Tetragonal Cu2CoI4 from first principles

The starting structure is a calculated one, made by putting other elements into a structure from the Materials Project or the Crystallography Open Database and relaxing it with the learned potential PET-OMat.

Our DFT code relaxed the cell in PBEsol, with our DFT code's soft PAW datasets, plane waves to 420 eV, Gaussian smearing of 0.1 eV. A copy was also relaxed with the hybrid HSE06 (our DFT code) and the machine-learned potential MACE-MPA-0.

Computing times, on virtual CPUs of a shared AMD EPYC server
Method | k-points | One run
PBEsol (our DFT code) | 6×6×3 | 1.9 min on 2 CPUs
r2SCAN (our DFT code) | 6×6×3 | 1.9 min on 2 CPUs
TASK (VASP) | 6×6×3 | not given
HSE06 (our DFT code) | 6×6×3 | 1.9 min on 16 CPUs
HISS (our DFT code) | 6×6×3 | 2.1 min on 16 CPUs
HSE06 (VASP) | 3×3×2 | not given
MACE-MPA-0 | n/a | under 1 s on 1 CPU
PBEsol+DMFT (w2dynamics) | 6×6×6 | not given
One run is the wall time to compute the 14-atom cell from scratch, at fixed geometry with those k-points, plus any analysis of its bands, orbitals and charges, which differs between methods. DMFT's k-points and times are for primitive cells, which can have fewer atoms, and one run covers its bands and all the iterations of its loop.

Spin-orbit coupling is left out of the properties listed below, though the crystal holds I. The formation energy's elemental references include the I2 molecule. Bulk Cu2CoI4 was computed with one antiparallel order, which can lower its symmetry. At its relaxed geometry under PBEsol, the parallel order ends about 35 meV per magnetic atom higher, and no other order was tried.

Band gap (eV): PBEsol gives 0.35, HSE06 gives 2.53
Formation energy (eV/atom): PBEsol gives −0.253, HSE06 gives −0.583, MACE-MPA-0 gives −0.255
Volume per atom (Å³): PBEsol gives 28.89, HSE06 gives 32.37, MACE-MPA-0 gives 31.75
Bulk modulus (GPa): MACE-MPA-0 gives 17
Harmonic-mean electron mass (m_e): HSE06 gives 2.529
Harmonic-mean hole mass (m_e): HSE06 gives 0.96

In PBEsol the gap is indirect; the conduction edge is mainly Co d. r2SCAN in our DFT code disagrees on the harmonic-mean hole mass, giving 1.23 m_e. The hybrid HISS in our DFT code disagrees on the band gap, giving 3.18 eV. Dynamical mean-field theory (PBEsol+DMFT in w2dynamics; U = 8.1 eV and J = 0.88 eV on Co d; a static U of 3 eV on I p) describes the paramagnet at 600 K. Such results depend on U and J, and a gap is typically 0.6 eV off. The paramagnet is an insulator, whose gap is set by a wide band with few states. It has a gap of about 2.9 eV and unscreened d moments of up to 2.9 μB.

At 0 K, PBEsol finds no imaginary vibration at the zone centre.

The crystal is tetragonal, I-42m (No. 121), with a = 5.915 Å, c = 11.560 Å. Its sites are Co 2a (0, 0, 0); Cu 4d (0, 1/2, 1/4); I 8i (0.251, 0.251, 0.1218).